Trigonal Hf4SnS3Se7 from first principles

The starting structure is that of HfSe2 (P-3m1), with 3/10 of the Se replaced by S and 1/5 of the Hf replaced by Sn in one ordered arrangement.

Method
Our DFT code relaxed the cell in r2SCAN+D3(BJ), with our DFT code's soft PAW datasets, plane waves to 500 eV, Gaussian smearing of 0.02 eV. A copy was also relaxed with rVV10 (our DFT code) and the machine-learned potential PET-OMat-S+D3(BJ).

Computing times, on virtual CPUs of a shared AMD EPYC server
Method | k-points | One run
r2SCAN+D3(BJ) (our DFT code) | 7×7×1 | 2 min on 1 CPU
r2SCAN+D3(BJ) (VASP) | 7×7×1 | not given
rVV10 (our DFT code) | 7×7×1 | 64 s on 1 CPU
MGGAC (VASP) | 7×7×1 | not given
DD-RSH-CAM (our DFT code) | 4×4×1 | 1.9 min on 2 CPUs
HSE06+D3(BJ) (our DFT code) | 3×3×1 | 60 s on 2 CPUs
DD-RSH-CAM (VASP) | 4×4×1 | not given
HSE06+D3(BJ) (VASP) | 3×3×1 | not given
PET-OMat-S+D3(BJ) | n/a | under 1 s on 1 CPU
One run is the wall time to compute the 15-atom cell from scratch, at fixed geometry with those k-points, plus any analysis of its bands, orbitals and charges, which differs between methods. One run of DD-RSH-CAM (our DFT code) leaves out the run for its permittivity. One run of DD-RSH-CAM (VASP) leaves out the run for its permittivity. Semilocal runs correct the energies, forces and stresses of HSE06+D3(BJ) (our DFT code) and HSE06+D3(BJ) (VASP) for a coarse k-mesh, and a single run's time leaves them out.

The formation energy's elemental references include the S8 molecule.

Structure
Trigonal, P3m1 (No. 156), with a = 3.726 Å, c = 30.601 Å
S 1b (1/3, 2/3, 0.8498), 1b (1/3, 2/3, 0.6490), 1c (2/3, 1/3, 0.1507)
Se 1c (2/3, 1/3, 0.9484), 1c (2/3, 1/3, 0.7503), 1b (1/3, 2/3, 0.4510), 1c (2/3, 1/3, 0.5524), 1b (1/3, 2/3, 0.2473), 1c (2/3, 1/3, 0.3486), 1b (1/3, 2/3, 0.0508)
Sn 1a (0, 0, 0.8025)
Hf 1a (0, 0, 0.9996), 1a (0, 0, 0.6043), 1a (0, 0, 0.3998), 1a (0, 0, 0.1954)

Sn has 3 S at 2.59 and 3 Se at 2.68 Å.

Stability
At 0 K, rVV10 finds no imaginary vibration at the zone centre.

Properties
Property | Method and value
Formation energy (eV/atom) | r2SCAN+D3(BJ) gives −1.408, rVV10 gives −1.178, PET-OMat-S+D3(BJ) gives −1.233
Bulk modulus (GPa) | rVV10 gives 36, PET-OMat-S+D3(BJ) gives 38
Shear modulus (GPa) | rVV10 gives 22, PET-OMat-S+D3(BJ) gives 25

mBJ in the program VASP has no result, as it failed a test of convergence.